Relaxed structures: Al2TiO5

In Al2TiO5, one O atom in 30 (next to 2 Al and 1 Ti) was replaced by S or Se. All runs used one cell of 48 atoms, in which the atoms and the lattice relaxed.

Al2TiO5 (Cmcm), relaxed in HSE06:
{"group": "Cmcm", "cell": {"a": 3.586, "b": 9.334, "c": 9.655}, "sites": [["Al", "8f", 0, 0.1405, 0.0554], ["O", "4c", 0, 0.2379, 0.25], ["O", "8f", 0, 0.0445, 0.6172], ["O", "8f", 0, 0.3117, 0.5674], ["Ti", "4c", 0, 0.1833, 0.75]]}

S substituting for O (next to 2 Al and 1 Ti) in Al2TiO5 (Cmcm), 1 in 30, relaxed in HSE06:
48
Lattice="5.2237 4.7996 0.0871 -5.2237 4.7996 0.0871 0 0.1798 10.1159" pbc="T T T"
Al 0.06 1.33 0.406
Al -1.801 6.13 0.493
O -1.637 1.925 0.722
Al 1.741 6.307 0.774
O -0.105 6.724 0.809
O 1.741 1.722 1.02
O -1.619 4.431 1.181
O -0.123 9.23 1.268
O 1.741 4.449 1.41
O 1.741 7.292 2.389
Ti -1.73 3.217 2.518
Ti 1.741 3.039 2.611
Ti -0.012 8.017 2.605
O -0.046 2.428 2.788
O -1.695 7.227 2.875
O -1.749 4.486 3.883
O 1.741 4.281 4.018
O 0.008 9.285 3.97
O -1.924 1.948 4.327
O 1.741 1.763 4.408
O 0.183 6.748 4.414
Al -0.105 1.421 4.451
Al -1.636 6.22 4.538
Al 1.741 5.947 4.6
Al -1.79 3.586 5.505
Al 1.741 3.188 5.583
Al 0.049 8.385 5.593
O -0.11 2.925 5.69
O -1.631 7.725 5.777
O -0.19 0.465 6.133
O -1.552 5.264 6.22
O 1.741 8.058 6.181
S 1.741 5.156 6.684
O 1.741 2.196 7.255
Ti -0.053 1.698 7.461
Ti -1.688 6.497 7.549
O -1.638 2.704 7.875
Ti 1.741 7.013 7.943
O -0.103 7.504 7.962
O -0.023 0.572 8.904
O -1.719 5.372 8.991
O 1.741 5.629 9.29
O 0.201 3.154 9.509
Al -1.608 3.625 9.618
O -1.942 7.953 9.596
O 1.741 8.087 9.633
Al -0.133 8.425 9.705
Al 1.741 3.949 9.827

S substituting for O (next to 2 Al and 1 Ti) in Al2TiO5 (Cmcm), 1 in 30, relaxed in PBEsol:
48
Lattice="5.301 4.7947 0.0845 -5.301 4.7947 0.0845 0 0.1771 9.9502" pbc="T T T"
Al 0.036 1.333 0.466
Al -1.803 6.127 0.551
O -1.696 1.902 0.708
Al 1.767 6.248 0.748
O -0.071 6.697 0.793
O 1.767 1.729 0.93
O -1.676 4.409 1.207
O 1.767 4.415 1.338
O -0.091 9.204 1.291
Ti 1.767 2.993 2.54
Ti -1.747 3.147 2.526
O 1.767 7.107 2.49
Ti -0.02 7.942 2.61
O -0.038 2.353 2.664
O -1.729 7.148 2.748
O 1.767 4.289 3.876
O -1.763 4.452 3.853
O -0.004 9.246 3.937
O 1.767 1.759 4.325
O -1.89 1.935 4.284
Al 1.767 6.024 4.309
Al -0.086 1.401 4.403
O 0.123 6.73 4.368
Al -1.681 6.196 4.487
Al 1.767 3.232 5.482
Al -1.789 3.572 5.527
O -0.069 2.955 5.593
Al 0.022 8.367 5.612
O -1.698 7.749 5.678
O 1.767 8.093 6.047
O -0.174 0.494 6.089
O -1.593 5.289 6.173
S 1.767 5.236 6.456
O 1.767 2.286 7.204
Ti -0.036 1.777 7.393
Ti -1.731 6.572 7.477
O -1.678 2.774 7.652
O -0.089 7.568 7.736
Ti 1.767 7.02 7.758
O -0.042 0.581 8.781
O -1.725 5.376 8.865
O 1.767 5.592 9.07
O 0.161 3.139 9.324
O -1.928 7.934 9.408
Al -1.66 3.628 9.461
O 1.767 8.07 9.483
Al -0.107 8.423 9.545
Al 1.767 3.884 9.593

S substituting for O (next to 2 Al and 1 Ti) in Al2TiO5 (Cmcm), 1 in 30, relaxed in r2SCAN:
48
Lattice="5.2303 4.8086 0.0855 -5.2303 4.8086 0.0855 0 0.1765 10.1296" pbc="T T T"
Al 0.058 1.329 0.413
Al -1.801 6.138 0.498
O -1.642 1.922 0.714
Al 1.743 6.313 0.772
O -0.102 6.731 0.8
O 1.743 1.705 1.022
O -1.615 4.437 1.183
O -0.128 9.245 1.269
O 1.743 4.453 1.399
O 1.743 7.276 2.401
Ti -1.732 3.215 2.526
Ti 1.743 3.033 2.604
Ti -0.012 8.024 2.612
O -0.048 2.408 2.786
O -1.695 7.217 2.872
O -1.748 4.495 3.892
O 1.743 4.288 4.015
O 0.004 9.303 3.977
O -1.924 1.95 4.343
O 1.743 1.757 4.421
O 0.18 6.758 4.429
Al -0.104 1.421 4.461
Al -1.639 6.23 4.547
Al 1.743 5.958 4.579
Al -1.79 3.592 5.52
Al 1.743 3.198 5.587
Al 0.046 8.401 5.605
O -0.105 2.937 5.69
O -1.638 7.746 5.775
O -0.196 0.467 6.142
O -1.547 5.275 6.228
O 1.743 8.091 6.185
S 1.743 5.174 6.679
O 1.743 2.21 7.268
Ti -0.055 1.707 7.479
Ti -1.688 6.515 7.564
O -1.637 2.73 7.879
Ti 1.743 7.034 7.939
O -0.106 7.539 7.965
O -0.028 0.568 8.92
O -1.716 5.377 9.006
O 1.743 5.641 9.295
O 0.202 3.152 9.524
Al -1.611 3.629 9.631
O -1.945 7.961 9.609
O 1.743 8.105 9.651
Al -0.132 8.437 9.716
Al 1.743 3.958 9.822

S substituting for O (next to 2 Al and 1 Ti) in Al2TiO5 (Cmcm), 1 in 30, relaxed in r2SCAN+rVV10:
48
Lattice="5.2386 4.7964 0.0871 -5.2386 4.7964 0.0871 0 0.1807 10.0621" pbc="T T T"
Al 0.051 1.323 0.427
Al -1.797 6.119 0.514
O -1.653 1.911 0.712
Al 1.746 6.281 0.772
O -0.093 6.708 0.799
O 1.746 1.694 1
O -1.623 4.419 1.19
O -0.123 9.215 1.277
O 1.746 4.432 1.377
O 1.746 7.207 2.43
Ti -1.734 3.188 2.526
Ti 1.746 3.01 2.579
Ti -0.013 7.984 2.613
O -0.046 2.385 2.748
O -1.701 7.182 2.835
O -1.748 4.477 3.876
O 1.746 4.28 3.966
O 0.001 9.273 3.963
O -1.911 1.944 4.324
Al -0.1 1.414 4.437
O 1.746 1.754 4.388
O 0.165 6.74 4.411
Al 1.746 5.962 4.495
Al -1.646 6.211 4.524
Al 1.746 3.205 5.547
Al -1.783 3.589 5.516
Al 0.037 8.385 5.603
O -0.093 2.943 5.652
O -1.653 7.74 5.739
O -0.198 0.479 6.117
O 1.746 8.088 6.138
O -1.548 5.275 6.204
S 1.746 5.183 6.611
O 1.746 2.234 7.238
Ti -0.051 1.731 7.443
Ti -1.695 6.528 7.531
O -1.646 2.751 7.803
Ti 1.746 7.029 7.878
O -0.101 7.548 7.89
O -0.036 0.574 8.867
O -1.71 5.371 8.955
O 1.746 5.627 9.22
O 0.194 3.145 9.447
O -1.941 7.941 9.534
Al -1.619 3.627 9.569
O 1.746 8.094 9.595
Al 1.746 3.941 9.734
Al -0.127 8.424 9.656

Se substituting for O (next to 2 Al and 1 Ti) in Al2TiO5 (Cmcm), 1 in 30, relaxed in HSE06:
48
Lattice="5.1975 4.8237 0.116 -5.1975 4.8237 0.116 0 0.2394 10.2017" pbc="T T T"
Al 0.065 1.36 0.407
Al -1.798 6.183 0.523
O -1.624 1.966 0.752
Al 1.732 6.376 0.843
O -0.109 6.79 0.868
O 1.732 1.721 1.079
O -1.603 4.476 1.21
O -0.129 9.3 1.326
O 1.732 4.491 1.469
O 1.732 7.374 2.437
Ti -1.718 3.269 2.545
Ti 1.732 3.061 2.637
Ti -0.014 8.093 2.661
O -0.052 2.462 2.837
O -1.68 7.286 2.953
O -1.734 4.524 3.93
O 0.001 9.348 4.046
O 1.732 4.291 4.081
O 1.732 1.761 4.439
O -1.933 1.973 4.367
Al -0.119 1.433 4.475
O 0.2 6.797 4.483
Al -1.614 6.257 4.591
Al 1.732 5.953 4.661
Al -1.786 3.619 5.544
Al 1.732 3.165 5.61
O -0.12 2.929 5.734
Al 0.054 8.443 5.66
O -1.612 7.753 5.85
O -0.204 0.472 6.158
O -1.528 5.295 6.274
O 1.732 8.137 6.293
Se 1.732 5.157 6.878
O 1.732 2.154 7.291
Ti -0.075 1.701 7.491
Ti -1.657 6.524 7.607
O -1.602 2.784 7.978
Ti 1.732 7.166 8.083
O -0.13 7.608 8.094
O -0.034 0.651 8.987
O -1.699 5.475 9.103
O 1.732 5.777 9.455
O 0.217 3.259 9.654
O 3.248 3.259 9.654
Al -1.581 3.721 9.726
O 1.732 8.229 9.757
Al -0.151 8.544 9.842
Al 1.732 4.091 9.951

Se substituting for O (next to 2 Al and 1 Ti) in Al2TiO5 (Cmcm), 1 in 30, relaxed in PBEsol:
48
Lattice="5.2638 4.8224 0.1131 -5.2638 4.8224 0.1131 0 0.2366 10.0624" pbc="T T T"
Al 0.049 1.345 0.448
Al -1.804 6.167 0.561
O -1.667 1.94 0.738
Al 1.755 6.322 0.82
O -0.088 6.762 0.852
O 1.755 1.702 1.021
O -1.649 4.449 1.233
O -0.106 9.272 1.346
O 1.755 4.456 1.397
O 1.755 7.18 2.537
Ti 1.755 3.021 2.572
Ti -1.734 3.206 2.561
O -0.047 2.409 2.747
Ti -0.021 8.028 2.674
O -1.708 7.232 2.86
O 1.755 4.307 3.947
O -1.748 4.507 3.903
O -0.007 9.33 4.016
O -1.905 1.978 4.335
Al -0.103 1.427 4.444
O 1.755 1.766 4.374
Al 1.755 6.036 4.373
O 0.151 6.8 4.448
Al -1.652 6.25 4.557
Al 1.755 3.216 5.524
Al -1.784 3.624 5.564
O -0.084 2.972 5.655
Al 0.029 8.446 5.678
O -1.671 7.794 5.768
O -0.198 0.508 6.128
O -3.509 3.367 6.074
O -1.557 5.33 6.241
Se 1.755 5.245 6.665
O 1.755 2.233 7.243
Ti -0.056 1.779 7.442
Ti -1.698 6.601 7.555
O -1.635 2.848 7.796
Ti 1.755 7.18 7.926
O -0.12 7.67 7.909
O -0.056 0.643 8.88
O -1.698 5.466 8.993
O 1.755 5.75 9.264
O 0.196 3.223 9.476
Al -1.62 3.712 9.594
O -1.951 8.045 9.589
O 1.755 8.213 9.645
Al 1.755 4.04 9.736
Al -0.134 8.535 9.707

Se substituting for O (next to 2 Al and 1 Ti) in Al2TiO5 (Cmcm), 1 in 30, relaxed in r2SCAN:
48
Lattice="5.2035 4.8299 0.1149 -5.2035 4.8299 0.1149 0 0.2369 10.2232" pbc="T T T"
Al 0.063 1.357 0.41
Al -1.798 6.187 0.525
O -1.628 1.961 0.743
Al 1.735 6.375 0.843
O -0.106 6.791 0.858
O 1.735 1.705 1.077
O -1.597 4.48 1.211
O -0.137 9.31 1.326
O 1.735 4.494 1.465
O 1.735 7.356 2.448
Ti 1.735 3.053 2.635
Ti -1.721 3.268 2.554
Ti -0.013 8.097 2.669
O -0.055 2.445 2.84
O -1.68 7.275 2.955
O -1.733 4.531 3.941
O 1.735 4.294 4.081
O -0.002 9.361 4.056
O -1.935 1.974 4.387
Al -0.119 1.434 4.49
O 1.735 1.753 4.459
O 0.201 6.804 4.502
Al -1.615 6.264 4.605
Al 1.735 5.959 4.652
Al 1.735 3.173 5.619
Al -1.786 3.626 5.558
O -0.116 2.945 5.738
Al 0.051 8.456 5.673
O -1.618 7.774 5.853
O -0.209 0.471 6.171
O -1.525 5.301 6.286
O 1.735 8.165 6.297
Se 1.735 5.167 6.886
O 1.735 2.169 7.308
Ti -0.078 1.708 7.512
Ti -1.657 6.538 7.627
O -1.602 2.808 7.993
Ti 1.735 7.182 8.089
O -0.133 7.638 8.108
O -0.042 0.648 9.011
O -1.693 5.478 9.126
O 1.735 5.784 9.469
O 0.22 3.257 9.675
O 3.249 3.257 9.675
Al -1.583 3.723 9.746
O 1.735 8.242 9.785
Al -0.151 8.553 9.861
Al 1.735 4.097 9.961
